Relaxed structures: ScAlSi2O7

Biaxial strain was applied to ScAlSi2O7 in the (100) plane. Positive strain is tensile. Indices refer to the conventional cell of the ordered crystal (C2). The atoms and the rest of the lattice relaxed, so that the only stress is the imposed one.

ScAlSi2O7 (C2), -1.5% biaxial strain in the (100) plane, relaxed in PBE (VASP):
{"group": "C2", "cell": {"a": 6.415, "b": 8.103, "c": 4.565, "beta": 101.76}, "sites": [["Al", "2a", 0, 0.6794, 0], ["O", "2b", 0, 0.0651, 0.5], ["O", "4c", 0.1069, 0.492, 0.2678], ["O", "4c", 0.1973, 0.8308, 0.2234], ["O", "4c", 0.2336, 0.6569, 0.8012], ["Sc", "2a", 0, 0.2919, 0], ["Si", "4c", 0.2231, 0.0021, 0.4123]]}

ScAlSi2O7 (C2), -0.75% biaxial strain in the (100) plane, relaxed in PBE (VASP):
{"group": "C2", "cell": {"a": 6.38, "b": 8.165, "c": 4.599, "beta": 102.0}, "sites": [["Al", "2a", 0, 0.6794, 0], ["O", "2b", 0, 0.0619, 0.5], ["O", "4c", 0.1061, 0.4927, 0.2694], ["O", "4c", 0.199, 0.8313, 0.222], ["O", "4c", 0.2351, 0.6563, 0.8026], ["Sc", "2a", 0, 0.2944, 0], ["Si", "4c", 0.2236, 0.0018, 0.4101]]}

ScAlSi2O7 (C2), +0.75% biaxial strain in the (100) plane, relaxed in PBE (VASP):
{"group": "C2", "cell": {"a": 6.31, "b": 8.288, "c": 4.669, "beta": 102.4}, "sites": [["Al", "2a", 0, 0.6796, 0], ["O", "2b", 0, 0.0561, 0.5], ["O", "4c", 0.1042, 0.4939, 0.2727], ["O", "4c", 0.2015, 0.8322, 0.2195], ["O", "4c", 0.2383, 0.6552, 0.8055], ["Sc", "2a", 0, 0.2989, 0], ["Si", "4c", 0.2247, 0.0013, 0.4059]]}

ScAlSi2O7 (C2), +1.5% biaxial strain in the (100) plane, relaxed in PBE (VASP):
{"group": "C2", "cell": {"a": 6.274, "b": 8.35, "c": 4.704, "beta": 102.55}, "sites": [["Al", "2a", 0, 0.6798, 0], ["O", "2b", 0, 0.0533, 0.5], ["O", "4c", 0.1031, 0.4943, 0.2745], ["O", "4c", 0.2025, 0.8328, 0.2183], ["O", "4c", 0.2399, 0.6547, 0.8071], ["Sc", "2a", 0, 0.301, 0], ["Si", "4c", 0.2254, 0.0011, 0.4039]]}

ScAlSi2O7 (C2), +1.5% biaxial strain in the (100) plane, other dimensions held, relaxed in PBE (VASP):
{"group": "C2", "cell": {"a": 6.349, "b": 8.35, "c": 4.704, "beta": 102.39}, "sites": [["Al", "2a", 0, 0.68, 0], ["O", "2b", 0, 0.0528, 0.5], ["O", "4c", 0.1046, 0.4945, 0.2743], ["O", "4c", 0.2022, 0.833, 0.2185], ["O", "4c", 0.2399, 0.6545, 0.8066], ["Sc", "2a", 0, 0.3006, 0], ["Si", "4c", 0.2244, 0.0013, 0.4052]]}
